Relaxed structures: TaS2

In a sheet of TaS2, every Ta atom was replaced by V or Nb. Each began in the structure of TaS2, and the atoms and the in-plane lattice relaxed within its symmetry.

A sheet of VS2, held on the lattice of TaS2, spin-polarized, relaxed in PBEsol (GPAW):
3
Lattice="3.299 0 0 -1.6495 2.857 0 0 0 16.1337" pbc="T T F"
S 1.649 0.952 6.623
V 0 0 8.067
S 1.649 0.952 9.511
